Magnetic moments of CaVSnO5 (C2/c)

The starting structure is that of CaTiSiO5 (C2/c), with Ti replaced by V, and Si replaced by Sn.

VASP relaxed the atoms and the lattice in PBE+U, with PBE PAW potentials (O, Ca_pv, V_pv, Sn_d), a 520 eV cutoff, Gaussian smearing of 0.05 eV, U = 3.25 eV on V d and 4×4×4 k-points along the computed cell's own vectors. r2SCAN was run once at that geometry, with no U, from the same starting spins. The spins are collinear and spin–orbit coupling is left out, so no moment has an orbital part. An atom's moment is the part within a sphere round it, so the atoms' moments needn't add up to the cell's. In a test, such moments on V to Ni lay typically 0.2 to 0.4 μB from measured ordered moments. In a test, a search of spin orders like the one below ended with antiparallel spins for three in four known antiferromagnets, and with parallel ones for seven in eight ferromagnets.

Computing times, on virtual CPUs of a shared Intel Xeon server
Method | k-points | Work | Runs | Total CPU time
PBE+U (VASP) | 4×4×4 | 1 cell of 16 atoms, relaxed | 5 | 5.7 h
r2SCAN (VASP) | 4×4×4 | 1 cell of 16 atoms, fixed geometry | 1 | 3.3 h
A total includes any relaxation, mostly from another method's geometry, and further runs for band edges, spin states, other properties or references, whose cells and meshes can differ.

A machine-learned potential finds that the relaxed structure, once disturbed, distorts and gains about 31 meV per atom or more. The PBE+U formation energy is against the pure elements, each relaxed by the same method but with no U on V. It includes the fitted corrections of Wang et al. (2021) that the Materials Project uses: −0.687 eV for each O and −1.700 eV for each V. In a test on known compounds, such values lay typically 0.05 eV per atom from measured enthalpies, and over 0.18 in one case of ten. It doesn't show whether the crystal is stable against other compounds.

The crystal is monoclinic, C2/c (No. 15), with a = 7.077 Å, b = 9.288 Å, c = 7.377 Å, β = 114.8°. These and the sites are of the conventional cell, and the computed one has 16 atoms.

Element | Site | Position | Spin moment in PBE+U (μB) | Spin moment in r2SCAN (μB)
O | 4e | 0, 0.5465, 1/4 | −0.07 | −0.09
O | 8f | 0.1990, 0.0340, 0.4125 | 0.00 | 0.00
O | 8f | 0.0934, 0.2924, 0.0771 | 0.00 | 0.00
Ca | 4e | 0, 0.1847, 3/4 | 0.00 | 0.01
V | 4b | 0, 1/2, 0 | 1.02 | 1.01
Sn | 4e | 0, 0.1794, 1/4 | 0.01 | 0.02

Property | Method and value
Net spin moment of the 16-atom cell | PBE+U gives 2.00 μB, r2SCAN gives 2.00 μB
Formation energy | PBE+U gives −2.499 eV/atom
Volume | PBE+U gives 13.76 Å³ per atom

In PBE+U the state given has parallel spins, and a gap at the computed k-points. Its spins started with sizes of 3 μB on V. The crystal was first relaxed from a start with parallel spins, and one other pattern of signs was then tried at that geometry. The first state is the one given. The other had antiparallel spins that cancel, and lay 2 meV per atom of V above it. So small a difference leaves the true order open. The relaxation kept the symmetry of the atoms and their starting spins. Any distortions of under 0.02 Å were then averaged out.